Relaxed structures: Li2Be2GeS

One point defect at a time was put into Li2Be2GeS: Ge vacancy; Be-on-Ge antisite; S vacancy. The perfect cell has 24 atoms. Its lattice was held, and the atoms relaxed.

Li2Be2GeS (P4mm), relaxed in PBE (GPAW):
{"group": "P4mm", "cell": {"a": 3.717, "c": 6.106}, "sites": [["Be", "2c", 0, 0.5, 0.9924], ["Ge", "1a", 0, 0, 0.781], ["Li", "1a", 0, 0, 0.3459], ["Li", "1b", 0.5, 0.5, 0.6558], ["S", "1b", 0.5, 0.5, 0.2325]]}

A neutral Ge vacancy in Li2Be2GeS (P4mm), 24-atom cell, spin-polarized, relaxed in PBE (GPAW):
{"group": "I4mm", "cell": {"a": 7.434, "c": 12.212}, "sites": [["Be", "8d", 0, 0.226, 0.0083], ["Be", "8d", 0, 0.2492, 0.5001], ["Ge", "2a", 0, 0, 0.6072], ["Ge", "4b", 0, 0.5, 0.1096], ["Li", "2a", 0, 0, 0.3289], ["Li", "2a", 0, 0, 0.8275], ["Li", "4b", 0, 0.5, 0.3289], ["Li", "8c", 0.2392, 0.2392, 0.672], ["S", "8c", 0.2461, 0.2461, 0.382]]}

A neutral Be-on-Ge antisite in Li2Be2GeS (P4mm), 24-atom cell, spin-polarized, relaxed in PBE (GPAW):
{"group": "I4mm", "cell": {"a": 7.434, "c": 12.212}, "sites": [["Be", "2a", 0, 0, 0.1005], ["Be", "8d", 0, 0.2369, 0.0043], ["Be", "8d", 0, 0.2467, 0.5035], ["Ge", "2a", 0, 0, 0.6143], ["Ge", "4b", 0, 0.5, 0.1116], ["Li", "2a", 0, 0, 0.3213], ["Li", "2a", 0, 0, 0.8285], ["Li", "4b", 0, 0.5, 0.3287], ["Li", "8c", 0.2438, 0.2438, 0.1722], ["S", "8c", 0.2469, 0.2469, 0.3837]]}

A neutral S vacancy in Li2Be2GeS (P4mm), 24-atom cell, relaxed in PBE (GPAW):
{"group": "I4mm", "cell": {"a": 7.434, "c": 12.212}, "sites": [["Be", "8d", 0, 0.2434, 0.7541], ["Be", "8d", 0, 0.2565, 0.2525], ["Ge", "8c", 0.249, 0.249, 0.3599], ["Li", "2a", 0, 0, 0.4144], ["Li", "2a", 0, 0, 0.9215], ["Li", "4b", 0, 0.5, 0.4203], ["Li", "8c", 0.2498, 0.2498, 0.5803], ["S", "2a", 0, 0, 0.1325], ["S", "4b", 0, 0.5, 0.1351]]}
